Relaxed structures: Cu2InAlO4

A uniaxial stress strained Cu2InAlO4 along [0001]. Positive strain is tensile. Indices refer to the conventional cell of the ordered crystal (P-6m2). The atoms and the rest of the lattice relaxed, so that the only stress is the imposed one.

Cu2InAlO4 (P-6m2), -1% uniaxial strain along [0001], relaxed in PBEsol (VASP):
{"group": "P-6m2", "cell": {"a": 3.081, "c": 22.844}, "sites": [["Al", "2g", 0, 0, 0.3809], ["Cu", "1c", "1/3", "2/3", 0], ["Cu", "1d", "1/3", "2/3", 0.5], ["Cu", "2i", "2/3", "1/3", 0.2619], ["In", "2g", 0, 0, 0.1309], ["O", "2h", "1/3", "2/3", 0.0798], ["O", "2h", "1/3", "2/3", 0.4198], ["O", "2i", "2/3", "1/3", 0.1821], ["O", "2i", "2/3", "1/3", 0.342]]}

Cu2InAlO4 (P-6m2), +1% uniaxial strain along [0001], relaxed in PBEsol (VASP):
{"group": "P-6m2", "cell": {"a": 3.057, "c": 23.306}, "sites": [["Al", "2g", 0, 0, 0.3809], ["Cu", "1c", "1/3", "2/3", 0], ["Cu", "1d", "1/3", "2/3", 0.5], ["Cu", "2i", "2/3", "1/3", 0.2619], ["In", "2g", 0, 0, 0.1309], ["O", "2h", "1/3", "2/3", 0.0792], ["O", "2h", "1/3", "2/3", 0.4203], ["O", "2i", "2/3", "1/3", 0.1827], ["O", "2i", "2/3", "1/3", 0.3416]]}

Cu2InAlO4 (P-6m2), +2% uniaxial strain along [0001], relaxed in PBEsol (VASP):
{"group": "P-6m2", "cell": {"a": 3.046, "c": 23.536}, "sites": [["Al", "2g", 0, 0, 0.381], ["Cu", "1c", "1/3", "2/3", 0], ["Cu", "1d", "1/3", "2/3", 0.5], ["Cu", "2i", "2/3", "1/3", 0.262], ["In", "2g", 0, 0, 0.131], ["O", "2h", "1/3", "2/3", 0.079], ["O", "2h", "1/3", "2/3", 0.4205], ["O", "2i", "2/3", "1/3", 0.1829], ["O", "2i", "2/3", "1/3", 0.3415]]}

Cu2InAlO4 (P-6m2), +2% uniaxial strain along [0001], other dimensions held, relaxed in PBEsol (VASP):
{"group": "P-6m2", "cell": {"a": 3.069, "c": 23.536}, "sites": [["Al", "2g", 0, 0, 0.3809], ["Cu", "1c", "1/3", "2/3", 0], ["Cu", "1d", "1/3", "2/3", 0.5], ["Cu", "2i", "2/3", "1/3", 0.2618], ["In", "2g", 0, 0, 0.1309], ["O", "2h", "1/3", "2/3", 0.0792], ["O", "2h", "1/3", "2/3", 0.4203], ["O", "2i", "2/3", "1/3", 0.1826], ["O", "2i", "2/3", "1/3", 0.3414]]}
